Computed properties of SiGeTeS3 (P2)

SiGeTeS3 was derived from SiS2 (I-42d) by replacing 25% of the S by Te in an ordered pattern, then making a 2 + 2 superlattice of Si and Ge (100) planes (on the ordered crystal's own axes).

We optimised the atoms and lattice with plane-wave PBE in VASP, keeping the symmetry. We then ran LDA (GPAW) on the result. For comparison we relaxed it with the machine-learned potential PET-MAD-S 1.6+D3(BJ).

Computing times, on virtual CPUs of a shared server
Method | k-points | One run
PBE (VASP) | 4×4×3 | not given
LDA (GPAW) | 4×4×3 | 2.2 min on 2 CPUs
PET-MAD-S 1.6+D3(BJ) | n/a | under 1 s on 1 CPU
One run is the wall time to compute the 12-atom cell from scratch, at fixed geometry with those k-points, plus any analysis of its bands, orbitals and charges, which differs between methods.

Spin-orbit coupling is left out of the properties listed below, though the crystal holds Te. The formation energy's elemental references include the S8 molecule. In PBE, the conduction edge lies off the points of symmetry and was only roughly located, which at times puts the electron mass 10% or more off.

The crystal is monoclinic (P2). Its primitive cell in extended XYZ format, in Å:
12
Lattice="5.8035 0 0 0 6.1881 -0.0038 0 0.8155 9.2148" pbc="T T T"
Ge 2.871 6.34 2.232
Ge 2.871 3.554 4.673
Si 5.756 3.641 6.921
Si 5.756 0.881 9.203
Te 4.411 1.853 3.455
Te 1.421 5.355 8.06
S 4.361 5.047 1.088
S 1.347 2.366 5.876
S 1.347 1.339 1.033
S 4.361 4.847 5.818
S 1.582 4.947 3.453
S 4.541 2.261 8.062

Band gap (eV): PBE gives 1.74, LDA gives 1.60
Formation energy (eV/atom): PBE gives −0.344, PET-MAD-S 1.6+D3(BJ) gives −0.488
Volume per atom (Å³): PBE gives 27.58, PET-MAD-S 1.6+D3(BJ) gives 25.44
Bulk modulus (GPa): PET-MAD-S 1.6+D3(BJ) gives 27
Harmonic-mean electron mass (m_e): PBE gives 0.815

In PBE the gap is indirect; the valence edge is mainly Te p and S p; the conduction edge is mainly S p, Ge s and Te p.

At 0 K, PET-MAD-S 1.6+D3(BJ) finds no imaginary vibration in a supercell of 48 atoms.